MgRuO4 (Pnc2)

The starting structure is a calculated one from the Alexandria database (agm005820623).

Method
The geometry is from r2SCAN (our DFT code, 500 eV cutoff) under symmetry constraints. Values from the machine-learned potential SevenNet-0, the hybrid HSE06 (our DFT code) and LDA (VASP) follow a separate relaxation.

Computing times, on virtual CPUs of a shared Intel Xeon server
Method | k-points | One run
r2SCAN (our DFT code) | 6×7×6 | 2.3 min on 1 CPU
LDA (VASP) | 6×7×6 | not given
SCAN (VASP) | 6×7×6 | not given
r2SCAN-L (VASP) | 6×7×6 | not given
HSE06 (our DFT code) | 6×7×6 | 2.1 min on 4 CPUs
SevenNet-0 | n/a | under 1 s on 1 CPU
PBEsol+DMFT (w2dynamics) | 8×8×6 | not given
One run is the wall time to compute the 12-atom cell from scratch, at fixed geometry with those k-points, plus any analysis of its bands, orbitals and charges, which differs between methods. DMFT's k-points and times are for primitive cells, which can have fewer atoms, and one run covers its bands and all the iterations of its loop.

The density of states is a broadened average over interpolated bands, and can be 20% or more from the value at the Fermi level itself. The k-mesh alone can make changes of about 3% in the density of states, so its trend here is hardly resolved.

Structure
The crystal is orthorhombic (Pnc2). Its primitive cell in extended XYZ format, in Å:
12
Lattice="5.0308 0 0 0 4.4946 0 0 0 5.5661" pbc="T T T"
O 0.968 0.955 1.562
O 4.063 3.539 1.562
O 4.063 3.203 4.345
O 0.968 1.292 4.345
O 1.751 3.348 3.03
O 3.28 1.146 3.03
O 3.28 1.101 0.247
O 1.751 3.394 0.247
Mg 0 0 5.552
Mg 0 2.247 2.769
Ru 2.515 0 1.75
Ru 2.515 2.247 4.533

Properties
Property | r2SCAN | SevenNet-0 | HSE06 | LDA
Formation energy (eV/atom) | −1.548 | −1.409 | −1.296 | −1.837
Volume per atom (Å³) | 10.49 | 11.05 | 10.64 | 10.12
Bulk modulus (GPa) | n/a | 105 | 129 | n/a
Density of states within 0.4 eV of E_F (states/eV per atom) | 0.63 | n/a | n/a | 0.59
Shear modulus (GPa) | n/a | 48 | 66 | n/a
Debye temperature from elasticity (K) | n/a | 477 | 553 | n/a
Highest phonon at Γ (cm⁻¹) | 720 | 655 | 814 | n/a

It has no band gap in r2SCAN, and the states at the Fermi level are mainly Ru d and O p. Dynamical mean-field theory (PBEsol+DMFT in w2dynamics; U = 4.8 eV and J = 0.62 eV on Ru d; a static U of 8 eV on O p) describes the paramagnet at 600 K. Such results depend on U and J, and some true Mott insulators stay metals. The paramagnet is a Fermi liquid. It has a mass enhancement of 1.4 and no large unscreened d moment.

Stability
At 0 K, r2SCAN finds no imaginary vibration at the zone centre.